Relaxed structures: AlB5As6

In AlB5As6, a fraction x of the Al atoms was replaced by In. Every composition used one cell of 24 atoms with 2 of these sites, and the atoms and the lattice relaxed.

InB5As6 (Pm), relaxed in PBEsol (VASP):
{"group": "Pm", "cell": {"a": 6.191, "b": 3.479, "c": 8.733, "beta": 90.5}, "sites": [["As", "1a", 0.2746, 0, 0.5652], ["As", "1a", 0.6055, 0, 0.9141], ["As", "1a", 0.9876, 0, 0.2001], ["As", "1b", 0.1228, 0.5, 0.8901], ["As", "1b", 0.4109, 0.5, 0.2256], ["As", "1b", 0.7758, 0.5, 0.6153], ["B", "1a", 0.2754, 0, 0.312], ["B", "1a", 0.6008, 0, 0.6744], ["B", "1a", 0.9559, 0, 0.9653], ["B", "1b", 0.1171, 0.5, 0.6537], ["B", "1b", 0.437, 0.5, 0.9882], ["In", "1b", 0.7771, 0.5, 0.3313]]}
